Crystal record: NiSb2Se6 (C2/m)

NiSb2Se6 was derived from MnNb2Se6 (C2/m) by replacing Mn by Ni, then replacing Nb by Sb.

Structure relaxed by r2SCAN+rVV10 in our DFT code. Also run on that structure: the hybrid HSE06 (our DFT code) and the hybrid HISS (our DFT code). Relaxed separately: rVV10 (our DFT code).

Computing times, on virtual CPUs of a shared AMD EPYC server
Method | k-points | One run
r2SCAN+rVV10 (our DFT code) | 10×10×10 | 2.3 min on 4 CPUs
r2SCAN+rVV10 (VASP) | 10×10×10 | not given
rVV10 (our DFT code) | 10×10×10 | 2.4 min on 2 CPUs
r2SCAN (our DFT code) | 10×10×10 | 2.2 min on 2 CPUs
HSE06 (our DFT code) | 10×10×10 | 2.6 min on 16 CPUs
HISS (our DFT code) | 10×10×10 | 2.3 min on 16 CPUs
PBEsol+DMFT (w2dynamics) | 10×10×4 | not given
One run is the wall time to compute the 9-atom cell from scratch, at fixed geometry with those k-points, plus any analysis of its bands, orbitals and charges, which differs between methods. DMFT's k-points and times are for primitive cells, which can have fewer atoms, and one run covers its bands and all the iterations of its loop.

The cell's proportions changed by 34% as it relaxed. A machine-learned potential finds that this structure, once disturbed, distorts and gains at least 34 meV per atom. The properties listed below are for a state with no moment on Ni. HSE06 tends to make a metal's bands too wide and its moments too large, so a GGA is often nearer to measurement. HISS tends to make a metal's bands too wide and its moments too large, so a GGA is often nearer to measurement. HISS is a doubly range-separated hybrid on PBE, with exact exchange only at middle range. The density of states is a broadened average over interpolated bands, and can be 20% or more from the value at the Fermi level itself.

The crystal is monoclinic, C2/m (No. 12), with a = 11.359 Å, b = 3.788 Å, c = 10.247 Å, β = 104.8°. Its sites are Ni 2a (0, 0, 0); Se 4i (0.0006, 0, 0.7736), 4i (0.2088, 0, 0.0692), 4i (0.3655, 0, 0.4375); Sb 4i (0.3174, 0, 0.6773).

Property | Method and value
Formation energy (eV/atom) | r2SCAN+rVV10 gives −0.107, rVV10 gives −0.081
Volume per atom (Å³) | r2SCAN+rVV10 gives 23.68, rVV10 gives 25.47
Density of states at E_F (states/eV per atom) | r2SCAN+rVV10 gives 0.42, HSE06 gives 0.34, rVV10 gives 0.48, HISS gives 0.32
Highest phonon at Γ (cm⁻¹) | rVV10 gives 260

It has no band gap in r2SCAN+rVV10, and the states at the Fermi level are mainly Se p. It has none in HSE06 or HISS either. Dynamical mean-field theory (PBEsol+DMFT in w2dynamics; U = 8.5 eV and J = 0.93 eV on Ni d; a static U of 2 eV on Sb p and 3 eV on Se p) describes the paramagnet at 600 K. Such results depend on U and J, and some true Mott insulators stay metals. The paramagnet is a Fermi liquid. It has a mass enhancement of 1.1 and no large unscreened d moment.

At 0 K, rVV10 finds it unstable, with imaginary vibration at the zone centre (down to 157i cm⁻¹).